Relaxed structures: Cd5SSeTe3

A uniaxial stress strained Cd5SSeTe3 along [0001]. Positive strain is tensile. Indices refer to the conventional cell of the ordered crystal (R3m). The atoms and the rest of the lattice relaxed, so that the only stress is the imposed one.

Cd5SSeTe3 (R3m), relaxed in HSE06 (our DFT code):
{"group": "R3m", "cell": {"a": 4.484, "c": 55.051}, "sites": [["Cd", "3a", 0, 0, 0.0008], ["Cd", "3a", 0, 0, 0.2051], ["Cd", "3a", 0, 0, 0.3969], ["Cd", "3a", 0, 0, 0.5967], ["Cd", "3a", 0, 0, 0.8011], ["S", "3a", 0, 0, 0.2513], ["Se", "3a", 0, 0, 0.049], ["Te", "3a", 0, 0, 0.4484], ["Te", "3a", 0, 0, 0.6482], ["Te", "3a", 0, 0, 0.8524]]}

Cd5SSeTe3 (R3m), relaxed in optB88-vdW (VASP):
{"group": "R3m", "cell": {"a": 4.508, "c": 55.249}, "sites": [["Cd", "3a", 0, 0, 0.0007], ["Cd", "3a", 0, 0, 0.2052], ["Cd", "3a", 0, 0, 0.3968], ["Cd", "3a", 0, 0, 0.5966], ["Cd", "3a", 0, 0, 0.8012], ["S", "3a", 0, 0, 0.2515], ["Se", "3a", 0, 0, 0.049], ["Te", "3a", 0, 0, 0.4484], ["Te", "3a", 0, 0, 0.6481], ["Te", "3a", 0, 0, 0.8525]]}

Cd5SSeTe3 (R3m), relaxed in LDA (CP2K):
{"group": "R3m", "cell": {"a": 4.414, "c": 54.055}, "sites": [["Cd", "3a", 0, 0, 0.0008], ["Cd", "3a", 0, 0, 0.2052], ["Cd", "3a", 0, 0, 0.3967], ["Cd", "3a", 0, 0, 0.5965], ["Cd", "3a", 0, 0, 0.8011], ["S", "3a", 0, 0, 0.2516], ["Se", "3a", 0, 0, 0.0491], ["Te", "3a", 0, 0, 0.4484], ["Te", "3a", 0, 0, 0.6482], ["Te", "3a", 0, 0, 0.8524]]}

Cd5SSeTe3 (R3m), -1.6% uniaxial strain along [0001], relaxed in HSE06 (our DFT code):
{"group": "R3m", "cell": {"a": 4.506, "c": 54.171}, "sites": [["Cd", "3a", 0, 0, 0.0005], ["Cd", "3a", 0, 0, 0.2049], ["Cd", "3a", 0, 0, 0.3965], ["Cd", "3a", 0, 0, 0.5964], ["Cd", "3a", 0, 0, 0.8008], ["S", "3a", 0, 0, 0.2517], ["Se", "3a", 0, 0, 0.0493], ["Te", "3a", 0, 0, 0.4487], ["Te", "3a", 0, 0, 0.6485], ["Te", "3a", 0, 0, 0.8527]]}

Cd5SSeTe3 (R3m), -1.6% uniaxial strain along [0001], relaxed in PBEsol (our DFT code):
{"group": "R3m", "cell": {"a": 4.46, "c": 53.527}, "sites": [["Cd", "3a", 0, 0, 0.0005], ["Cd", "3a", 0, 0, 0.205], ["Cd", "3a", 0, 0, 0.3964], ["Cd", "3a", 0, 0, 0.5962], ["Cd", "3a", 0, 0, 0.8008], ["S", "3a", 0, 0, 0.2519], ["Se", "3a", 0, 0, 0.0494], ["Te", "3a", 0, 0, 0.4486], ["Te", "3a", 0, 0, 0.6484], ["Te", "3a", 0, 0, 0.8527]]}

Cd5SSeTe3 (R3m), -1.6% uniaxial strain along [0001], relaxed in r2SCAN (our DFT code):
{"group": "R3m", "cell": {"a": 4.503, "c": 54.065}, "sites": [["Cd", "3a", 0, 0, 0.0005], ["Cd", "3a", 0, 0, 0.205], ["Cd", "3a", 0, 0, 0.3964], ["Cd", "3a", 0, 0, 0.5963], ["Cd", "3a", 0, 0, 0.8008], ["S", "3a", 0, 0, 0.2518], ["Se", "3a", 0, 0, 0.0494], ["Te", "3a", 0, 0, 0.4486], ["Te", "3a", 0, 0, 0.6485], ["Te", "3a", 0, 0, 0.8528]]}

Cd5SSeTe3 (R3m), -1.6% uniaxial strain along [0001], relaxed in LDA (CP2K):
{"group": "R3m", "cell": {"a": 4.436, "c": 53.189}, "sites": [["Cd", "3a", 0, 0, 0.0005], ["Cd", "3a", 0, 0, 0.205], ["Cd", "3a", 0, 0, 0.3963], ["Cd", "3a", 0, 0, 0.5962], ["Cd", "3a", 0, 0, 0.8008], ["S", "3a", 0, 0, 0.252], ["Se", "3a", 0, 0, 0.0494], ["Te", "3a", 0, 0, 0.4486], ["Te", "3a", 0, 0, 0.6485], ["Te", "3a", 0, 0, 0.8527]]}

Cd5SSeTe3 (R3m), -0.8% uniaxial strain along [0001], relaxed in HSE06 (our DFT code):
{"group": "R3m", "cell": {"a": 4.495, "c": 54.611}, "sites": [["Cd", "3a", 0, 0, 0.1991], ["Cd", "3a", 0, 0, 0.4034], ["Cd", "3a", 0, 0, 0.6033], ["Cd", "3a", 0, 0, 0.795], ["Cd", "3a", 0, 0, 0.9993], ["S", "3a", 0, 0, 0.7485], ["Se", "3a", 0, 0, 0.9508], ["Te", "3a", 0, 0, 0.1475], ["Te", "3a", 0, 0, 0.3516], ["Te", "3a", 0, 0, 0.5515]]}

Cd5SSeTe3 (R3m), -0.8% uniaxial strain along [0001], relaxed in PBEsol (our DFT code):
{"group": "R3m", "cell": {"a": 4.449, "c": 53.963}, "sites": [["Cd", "3a", 0, 0, 0.199], ["Cd", "3a", 0, 0, 0.4037], ["Cd", "3a", 0, 0, 0.6034], ["Cd", "3a", 0, 0, 0.7949], ["Cd", "3a", 0, 0, 0.9994], ["S", "3a", 0, 0, 0.7483], ["Se", "3a", 0, 0, 0.9508], ["Te", "3a", 0, 0, 0.1474], ["Te", "3a", 0, 0, 0.3517], ["Te", "3a", 0, 0, 0.5515]]}

Cd5SSeTe3 (R3m), -0.8% uniaxial strain along [0001], relaxed in r2SCAN (our DFT code):
{"group": "R3m", "cell": {"a": 4.492, "c": 54.505}, "sites": [["Cd", "3a", 0, 0, 0.199], ["Cd", "3a", 0, 0, 0.4036], ["Cd", "3a", 0, 0, 0.6034], ["Cd", "3a", 0, 0, 0.7949], ["Cd", "3a", 0, 0, 0.9993], ["S", "3a", 0, 0, 0.7483], ["Se", "3a", 0, 0, 0.9508], ["Te", "3a", 0, 0, 0.1474], ["Te", "3a", 0, 0, 0.3517], ["Te", "3a", 0, 0, 0.5515]]}

Cd5SSeTe3 (R3m), -0.8% uniaxial strain along [0001], relaxed in LDA (CP2K):
{"group": "R3m", "cell": {"a": 4.425, "c": 53.622}, "sites": [["Cd", "3a", 0, 0, 0.0007], ["Cd", "3a", 0, 0, 0.2051], ["Cd", "3a", 0, 0, 0.3965], ["Cd", "3a", 0, 0, 0.5964], ["Cd", "3a", 0, 0, 0.801], ["S", "3a", 0, 0, 0.2518], ["Se", "3a", 0, 0, 0.0493], ["Te", "3a", 0, 0, 0.4485], ["Te", "3a", 0, 0, 0.6483], ["Te", "3a", 0, 0, 0.8526]]}

Cd5SSeTe3 (R3m), +0.8% uniaxial strain along [0001], relaxed in HSE06 (our DFT code):
{"group": "R3m", "cell": {"a": 4.474, "c": 55.492}, "sites": [["Cd", "3a", 0, 0, 0.0009], ["Cd", "3a", 0, 0, 0.2052], ["Cd", "3a", 0, 0, 0.397], ["Cd", "3a", 0, 0, 0.5968], ["Cd", "3a", 0, 0, 0.8012], ["S", "3a", 0, 0, 0.2512], ["Se", "3a", 0, 0, 0.0489], ["Te", "3a", 0, 0, 0.4483], ["Te", "3a", 0, 0, 0.6481], ["Te", "3a", 0, 0, 0.8523]]}

Cd5SSeTe3 (R3m), +0.8% uniaxial strain along [0001], relaxed in PBEsol (our DFT code):
{"group": "R3m", "cell": {"a": 4.427, "c": 54.833}, "sites": [["Cd", "3a", 0, 0, 0.1987], ["Cd", "3a", 0, 0, 0.4033], ["Cd", "3a", 0, 0, 0.603], ["Cd", "3a", 0, 0, 0.7947], ["Cd", "3a", 0, 0, 0.9991], ["S", "3a", 0, 0, 0.7487], ["Se", "3a", 0, 0, 0.9511], ["Te", "3a", 0, 0, 0.1477], ["Te", "3a", 0, 0, 0.352], ["Te", "3a", 0, 0, 0.5517]]}

Cd5SSeTe3 (R3m), +0.8% uniaxial strain along [0001], relaxed in r2SCAN (our DFT code):
{"group": "R3m", "cell": {"a": 4.471, "c": 55.384}, "sites": [["Cd", "3a", 0, 0, 0.1988], ["Cd", "3a", 0, 0, 0.4033], ["Cd", "3a", 0, 0, 0.6031], ["Cd", "3a", 0, 0, 0.7947], ["Cd", "3a", 0, 0, 0.9991], ["S", "3a", 0, 0, 0.7487], ["Se", "3a", 0, 0, 0.9511], ["Te", "3a", 0, 0, 0.1477], ["Te", "3a", 0, 0, 0.3519], ["Te", "3a", 0, 0, 0.5517]]}

Cd5SSeTe3 (R3m), +0.8% uniaxial strain along [0001], relaxed in LDA (CP2K):
{"group": "R3m", "cell": {"a": 4.403, "c": 54.487}, "sites": [["Cd", "3a", 0, 0, 0.001], ["Cd", "3a", 0, 0, 0.2053], ["Cd", "3a", 0, 0, 0.3969], ["Cd", "3a", 0, 0, 0.5967], ["Cd", "3a", 0, 0, 0.8012], ["S", "3a", 0, 0, 0.2514], ["Se", "3a", 0, 0, 0.049], ["Te", "3a", 0, 0, 0.4482], ["Te", "3a", 0, 0, 0.6481], ["Te", "3a", 0, 0, 0.8523]]}

Cd5SSeTe3 (R3m), +1.6% uniaxial strain along [0001], relaxed in HSE06 (our DFT code):
{"group": "R3m", "cell": {"a": 4.464, "c": 55.932}, "sites": [["Cd", "3a", 0, 0, 0.001], ["Cd", "3a", 0, 0, 0.2053], ["Cd", "3a", 0, 0, 0.3972], ["Cd", "3a", 0, 0, 0.597], ["Cd", "3a", 0, 0, 0.8014], ["S", "3a", 0, 0, 0.251], ["Se", "3a", 0, 0, 0.0488], ["Te", "3a", 0, 0, 0.4482], ["Te", "3a", 0, 0, 0.648], ["Te", "3a", 0, 0, 0.8521]]}

Cd5SSeTe3 (R3m), +1.6% uniaxial strain along [0001], relaxed in PBEsol (our DFT code):
{"group": "R3m", "cell": {"a": 4.417, "c": 55.268}, "sites": [["Cd", "3a", 0, 0, 0.1986], ["Cd", "3a", 0, 0, 0.4032], ["Cd", "3a", 0, 0, 0.6029], ["Cd", "3a", 0, 0, 0.7946], ["Cd", "3a", 0, 0, 0.999], ["S", "3a", 0, 0, 0.7488], ["Se", "3a", 0, 0, 0.9512], ["Te", "3a", 0, 0, 0.1479], ["Te", "3a", 0, 0, 0.3521], ["Te", "3a", 0, 0, 0.5518]]}

Cd5SSeTe3 (R3m), +1.6% uniaxial strain along [0001], relaxed in r2SCAN (our DFT code):
{"group": "R3m", "cell": {"a": 4.46, "c": 55.824}, "sites": [["Cd", "3a", 0, 0, 0.0011], ["Cd", "3a", 0, 0, 0.2054], ["Cd", "3a", 0, 0, 0.3971], ["Cd", "3a", 0, 0, 0.5969], ["Cd", "3a", 0, 0, 0.8014], ["S", "3a", 0, 0, 0.2511], ["Se", "3a", 0, 0, 0.0488], ["Te", "3a", 0, 0, 0.4482], ["Te", "3a", 0, 0, 0.648], ["Te", "3a", 0, 0, 0.8522]]}

Cd5SSeTe3 (R3m), +1.6% uniaxial strain along [0001], relaxed in optB88-vdW (VASP):
{"group": "R3m", "cell": {"a": 4.486, "c": 56.134}, "sites": [["Cd", "3a", 0, 0, 0.001], ["Cd", "3a", 0, 0, 0.2054], ["Cd", "3a", 0, 0, 0.3971], ["Cd", "3a", 0, 0, 0.5969], ["Cd", "3a", 0, 0, 0.8014], ["S", "3a", 0, 0, 0.2512], ["Se", "3a", 0, 0, 0.0488], ["Te", "3a", 0, 0, 0.4482], ["Te", "3a", 0, 0, 0.6479], ["Te", "3a", 0, 0, 0.8522]]}

Cd5SSeTe3 (R3m), +1.6% uniaxial strain along [0001], relaxed in LDA (CP2K):
{"group": "R3m", "cell": {"a": 4.392, "c": 54.919}, "sites": [["Cd", "3a", 0, 0, 0.0011], ["Cd", "3a", 0, 0, 0.2054], ["Cd", "3a", 0, 0, 0.397], ["Cd", "3a", 0, 0, 0.5968], ["Cd", "3a", 0, 0, 0.8014], ["S", "3a", 0, 0, 0.2512], ["Se", "3a", 0, 0, 0.0488], ["Te", "3a", 0, 0, 0.4481], ["Te", "3a", 0, 0, 0.648], ["Te", "3a", 0, 0, 0.8521]]}

Cd5SSeTe3 (R3m), +1.6% uniaxial strain along [0001], other dimensions held, relaxed in HSE06 (our DFT code):
{"group": "R3m", "cell": {"a": 4.484, "c": 55.932}, "sites": [["Cd", "3a", 0, 0, 0.001], ["Cd", "3a", 0, 0, 0.2052], ["Cd", "3a", 0, 0, 0.3971], ["Cd", "3a", 0, 0, 0.5969], ["Cd", "3a", 0, 0, 0.8013], ["S", "3a", 0, 0, 0.251], ["Se", "3a", 0, 0, 0.0488], ["Te", "3a", 0, 0, 0.4483], ["Te", "3a", 0, 0, 0.6481], ["Te", "3a", 0, 0, 0.8522]]}

Cd5SSeTe3 (R3m), +1.6% uniaxial strain along [0001], other dimensions held, relaxed in PBEsol (our DFT code):
{"group": "R3m", "cell": {"a": 4.438, "c": 55.268}, "sites": [["Cd", "3a", 0, 0, 0.1987], ["Cd", "3a", 0, 0, 0.4032], ["Cd", "3a", 0, 0, 0.6029], ["Cd", "3a", 0, 0, 0.7947], ["Cd", "3a", 0, 0, 0.999], ["S", "3a", 0, 0, 0.7488], ["Se", "3a", 0, 0, 0.9512], ["Te", "3a", 0, 0, 0.1478], ["Te", "3a", 0, 0, 0.352], ["Te", "3a", 0, 0, 0.5517]]}

Cd5SSeTe3 (R3m), +1.6% uniaxial strain along [0001], other dimensions held, relaxed in r2SCAN (our DFT code):
{"group": "R3m", "cell": {"a": 4.482, "c": 55.824}, "sites": [["Cd", "3a", 0, 0, 0.1987], ["Cd", "3a", 0, 0, 0.4032], ["Cd", "3a", 0, 0, 0.603], ["Cd", "3a", 0, 0, 0.7947], ["Cd", "3a", 0, 0, 0.999], ["S", "3a", 0, 0, 0.7489], ["Se", "3a", 0, 0, 0.9512], ["Te", "3a", 0, 0, 0.1477], ["Te", "3a", 0, 0, 0.3519], ["Te", "3a", 0, 0, 0.5517]]}

Cd5SSeTe3 (R3m), +1.6% uniaxial strain along [0001], other dimensions held, relaxed in LDA (CP2K):
{"group": "R3m", "cell": {"a": 4.414, "c": 54.919}, "sites": [["Cd", "3a", 0, 0, 0.001], ["Cd", "3a", 0, 0, 0.2053], ["Cd", "3a", 0, 0, 0.397], ["Cd", "3a", 0, 0, 0.5968], ["Cd", "3a", 0, 0, 0.8013], ["S", "3a", 0, 0, 0.2512], ["Se", "3a", 0, 0, 0.0489], ["Te", "3a", 0, 0, 0.4482], ["Te", "3a", 0, 0, 0.6481], ["Te", "3a", 0, 0, 0.8522]]}
